Relaxed structures: Cd2P2O7

One point defect at a time was put into Cd2P2O7: P vacancy (site 1 of 2); P vacancy (site 2 of 2). The perfect cell has 44 atoms. Its lattice was held, and the atoms relaxed.

Cd2P2O7 (P-1), relaxed in HSE06:
{"group": "P-1", "cell": {"a": 6.612, "b": 6.76, "c": 6.92, "alpha": 82.35, "beta": 64.96, "gamma": 81.4}, "sites": [["Cd", "2i", 0.1144, 0.1664, 0.2513], ["Cd", "2i", 0.2877, 0.3397, 0.6428], ["O", "2i", 0.0708, 0.8397, 0.365], ["O", "2i", 0.0869, 0.5124, 0.2385], ["O", "2i", 0.2073, 0.7539, 0.7724], ["O", "2i", 0.2633, 0.0787, 0.8879], ["O", "2i", 0.3883, 0.5713, 0.3572], ["O", "2i", 0.3944, 0.743, 0.0227], ["O", "2i", 0.4036, 0.1406, 0.3525], ["P", "2i", 0.229, 0.6621, 0.2554], ["P", "2i", 0.3578, 0.8652, 0.8207]]}

A neutral P vacancy (site 1 of 2) in Cd2P2O7 (P-1), 44-atom cell, spin-polarized, relaxed in HSE06:
43
Lattice="-3.7068 0.3459 6.2463 5.6673 -6.6278 -0.0962 7.5565 6.7579 0.1372" pbc="T T T"
O 2.254 -1.58 0.167
O 5.048 -0.522 0.597
O 11.937 -0.181 0.901
P 4.858 0.924 1.08
P 11.519 1.261 1.196
O 5.156 -4.594 1.32
Cd 8.279 1.358 1.507
O 6.119 1.601 1.504
P 1.79 -2.105 1.589
Cd 1.547 1.231 1.641
O 8.218 3.646 1.565
O 7.551 -2.857 1.826
O 3.727 1.034 2.094
O 3.065 -2.65 2.2
Cd 5.284 -2.099 2.159
O 8.546 -2.066 2.161
O 10.415 1.325 2.238
O 1.243 -0.907 2.358
O 4.02 3.92 2.441
Cd 6.266 4.832 2.526
O 5.475 -0.533 3.729
O 5.479 -3.516 3.924
O 7.964 1.277 3.935
O 1.626 1.338 3.963
Cd 4.085 2.247 4.004
Cd 3.238 -3.846 4.15
O -0.912 -0.548 4.149
O 6.241 3.166 4.05
O 1.095 -3.189 4.576
P 7.514 2.553 4.622
Cd 1.4 -0.839 4.67
P 1.061 2.568 4.681
O 4.248 5.67 4.832
O 2.205 3.55 4.851
O 3.513 -1.541 5.01
Cd 7.738 -0.791 5.023
P 4.784 -0.659 5.108
P -2.052 -0.425 5.154
O 4.352 0.781 5.596
O -2.227 1.025 5.641
O 5.83 -1.18 6.076
O 0.527 2.07 6.085
O 7.078 2.158 6.115

A neutral P vacancy (site 1 of 2) in Cd2P2O7 (P-1), 44-atom cell, spin-polarized, relaxed in PBEsol:
43
Lattice="-3.7124 0.2981 6.1857 5.6751 -6.5783 -0.0476 7.5185 6.6663 0.0598" pbc="T T T"
O 2.283 -1.584 0.12
O 5.074 -0.56 0.592
O 11.938 -0.24 0.842
P 4.855 0.885 1.102
P 11.503 1.202 1.167
O 5.179 -4.541 1.352
O 8.17 3.553 1.45
P 1.798 -2.101 1.55
Cd 8.273 1.281 1.47
O 6.113 1.607 1.501
Cd 1.574 1.227 1.6
O 7.501 -2.925 1.792
Cd 5.29 -2.162 2.119
O 8.534 -2.112 2.124
O 3.727 0.95 2.14
O 3.073 -2.666 2.167
O 10.4 1.248 2.233
O 1.239 -0.894 2.314
O 4.003 3.797 2.347
Cd 6.246 4.681 2.368
O 5.523 -0.589 3.697
O 7.949 1.202 3.839
O 5.443 -3.514 3.94
O 1.611 1.28 3.924
O -0.923 -0.56 4.036
Cd 4.028 2.247 4.002
O 6.186 3.101 3.976
Cd 3.215 -3.855 4.119
P 7.47 2.477 4.538
O 1.096 -3.165 4.578
Cd 1.372 -0.866 4.609
P 1.019 2.505 4.651
O 4.187 5.517 4.661
O 2.178 3.493 4.834
O 3.489 -1.586 4.937
Cd 7.686 -0.827 4.923
P 4.77 -0.708 5.062
P -2.07 -0.465 5.053
O 4.317 0.745 5.539
O -2.262 0.987 5.567
O 7.017 2.06 6.033
O 5.795 -1.214 6.077
O 0.463 1.989 6.055

A neutral P vacancy (site 1 of 2) in Cd2P2O7 (P-1), 44-atom cell, spin-polarized, relaxed in r2SCAN:
43
Lattice="-3.7296 0.286 6.1593 5.722 -6.5915 -0.0216 7.5201 6.6274 0.0285" pbc="T T T"
O 2.313 -1.594 0.106
O 5.109 -0.55 0.607
O 11.997 -0.284 0.829
P 4.863 0.884 1.11
P 11.551 1.143 1.156
O 5.218 -4.559 1.359
O 8.216 3.49 1.378
P 1.826 -2.122 1.523
Cd 8.293 1.209 1.462
O 6.111 1.626 1.482
Cd 1.583 1.207 1.581
O 7.544 -2.939 1.784
Cd 5.307 -2.202 2.102
O 3.747 0.935 2.147
O 3.087 -2.682 2.151
O 8.568 -2.144 2.151
O 10.46 1.187 2.219
O 1.258 -0.93 2.287
O 3.992 3.772 2.304
Cd 6.265 4.583 2.28
O 5.548 -0.631 3.695
O 7.977 1.168 3.809
O 1.583 1.271 3.906
O 5.476 -3.548 3.955
O -0.94 -0.596 3.994
Cd 4.022 2.272 4.017
O 6.213 3.044 3.96
Cd 3.235 -3.885 4.117
P 7.488 2.426 4.519
O 1.105 -3.183 4.597
Cd 1.377 -0.886 4.591
P 0.989 2.478 4.64
O 4.188 5.432 4.627
O 2.139 3.462 4.837
O 3.514 -1.614 4.912
Cd 7.711 -0.871 4.887
P 4.782 -0.733 5.046
P -2.07 -0.503 5.015
O 4.308 0.71 5.502
O -2.274 0.94 5.522
O 0.441 1.952 6.035
O 7.047 1.983 6.001
O 5.796 -1.209 6.073

A neutral P vacancy (site 2 of 2) in Cd2P2O7 (P-1), 44-atom cell, spin-polarized, relaxed in HSE06:
43
Lattice="-3.7068 0.3459 6.2463 5.6673 -6.6278 -0.0962 7.5565 6.7579 0.1372" pbc="T T T"
O 9.015 -1.626 0.191
O 2.556 -1.336 0.423
O 11.844 -0.526 0.49
O 5.282 -0.403 0.715
P 11.506 0.886 1.06
P 4.958 1.023 1.149
O 5.154 -5.072 1.318
O 8.464 3.601 1.376
O 7.4 -3.104 1.514
O 6.18 1.848 1.49
P 1.991 -2.081 1.59
P 8.524 -2.091 1.64
Cd 1.66 0.949 1.61
Cd 8.377 1.337 1.608
Cd 6.371 4.181 1.865
Cd 5.326 -2.258 2.06
O 10.43 0.81 2.1
O 3.882 1.075 2.22
O 3.169 -2.794 2.327
O 4.136 3.979 2.347
O 8.012 -0.854 2.362
O 1.24 -1.1 2.547
O 8.156 1.521 3.944
O 5.517 -3.448 3.975
O 1.592 1.327 4.024
Cd 4.125 2.422 4.03
O 5.598 -0.643 4.072
O 6.259 3.208 4.067
O 5.994 6.007 4.076
Cd 3.184 -3.617 4.321
Cd 7.774 -0.65 4.574
O 4.962 5.739 4.59
P 1.078 2.588 4.71
P 7.518 2.66 4.723
Cd 1.132 -0.782 4.809
O 0.973 -3.005 4.887
O 3.323 -1.358 4.919
O 2.235 3.586 4.882
P 4.577 -0.566 5.19
O 3.21 -5.228 5.631
O 4.317 0.877 5.623
O 7.039 2.015 6.096
O 0.556 2.112 6.147

A neutral P vacancy (site 2 of 2) in Cd2P2O7 (P-1), 44-atom cell, spin-polarized, relaxed in r2SCAN:
43
Lattice="-3.7296 0.286 6.1593 5.722 -6.5915 -0.0216 7.5201 6.6274 0.0285" pbc="T T T"
O 9.105 -1.697 0.141
O 2.484 -1.159 0.47
O 11.845 -0.544 0.579
O 5.315 -0.5 0.705
O 8.456 3.446 1.024
P 4.968 0.927 1.142
P 11.522 0.882 1.102
O 5.22 -4.915 1.401
O 7.496 -3.196 1.47
P 1.934 -2.092 1.514
Cd 1.69 0.901 1.509
Cd 8.377 1.224 1.523
O 6.184 1.768 1.466
P 8.613 -2.169 1.594
Cd 6.42 4.105 1.831
Cd 5.361 -2.455 1.938
O 3.13 -2.791 2.226
O 10.479 0.888 2.192
O 3.888 0.974 2.212
O 4.166 3.868 2.243
O 8.096 -0.927 2.311
O 1.041 -1.262 2.516
O 5.655 -0.744 3.937
O 1.605 1.254 3.895
O 8.13 1.439 3.851
O 5.521 -3.533 3.959
Cd 4.107 2.373 3.994
O 6.253 3.144 4.021
O 5.848 5.854 3.951
Cd 3.17 -3.812 4.135
Cd 7.814 -0.731 4.535
O 4.812 5.541 4.475
P 1.039 2.484 4.615
Cd 1.218 -0.833 4.714
P 7.499 2.558 4.672
O 3.376 -1.509 4.776
O 2.184 3.501 4.82
O 1.016 -3.019 5.009
P 4.622 -0.702 5.047
O 4.323 0.735 5.504
O 3.03 -5.319 5.569
O 0.521 1.941 6.037
O 6.993 1.876 6.026
